Crystal record: ErFe9Si4 (I4/mcm)

The starting structure is that of CeFe9Si4 (I4/mcm), with Ce replaced by Er.

Method
VASP relaxed the atoms and the lattice in PBE, with PBE PAW potentials (Si, Fe_pv, Er_3), a 520 eV cutoff, Gaussian smearing of 0.1 eV and 5×5×5 k-points along the computed cell's own vectors. The spins are collinear and spin–orbit coupling is left out, so no moment has an orbital part. An atom's moment is the part within a sphere round it, so the atoms' moments needn't add up to the cell's. In a test, such moments on V to Ni lay typically 0.2 to 0.4 μB from measured ordered moments.

Computing times, on virtual CPUs of a shared server
Method | k-points | Work | Runs | Total CPU time
PBE (VASP) | 5×5×5 | 1 cell of 28 atoms, relaxed | 2 | 4.4 h
A total includes any relaxation, mostly from another method's geometry, and further runs for band edges, spin states, other properties or references, whose cells and meshes can differ.

The 4f electrons of Er are frozen in the core, as in Er³⁺, so no computed moment includes theirs. By Hund's rules the free ion has 9 μB, from spin and orbit together, and a crystal's field can lower that. The PBE formation energy is against the pure elements, each relaxed by the same method, and has no fitted corrections. In a test on known compounds, such values lay typically 0.05 eV per atom from measured enthalpies, and over 0.18 in one case of ten. It doesn't show whether the crystal is stable against other compounds.

Results
Net spin moment of the 28-atom cell, without the 4f electrons of Er: PBE gives 15.08 μB
Formation energy: PBE gives −0.389 eV/atom
Volume: PBE gives 12.21 Å³ per atom

In PBE the state given has parallel spins, and no gap or one of under 0.1 eV. Its spins started with sizes of 3 μB on Fe. The crystal was relaxed from a start with parallel spins. No other order was tried, so the true one is left open. The relaxation kept the symmetry of the atoms and their starting spins. Any distortions of under 0.02 Å were then averaged out.

Structure
The crystal is tetragonal, I4/mcm (No. 140), with a = 7.704 Å, c = 11.525 Å. These and the sites are of the conventional cell, and the computed one has 28 atoms.

Element | Site | Position | Spin moment in PBE, without the 4f electrons of Er (μB)
Si | 16l | 0.1702, 0.3298, 0.1244 | −0.04
Fe | 16k | 0.1980, 0.0676, 0 | 1.58
Fe | 16l | 0.3739, 0.1261, 0.1781 | 0.37
Fe | 4d | 0, 1/2, 0 | 0.24
Er | 4a | 0, 0, 1/4 | −0.11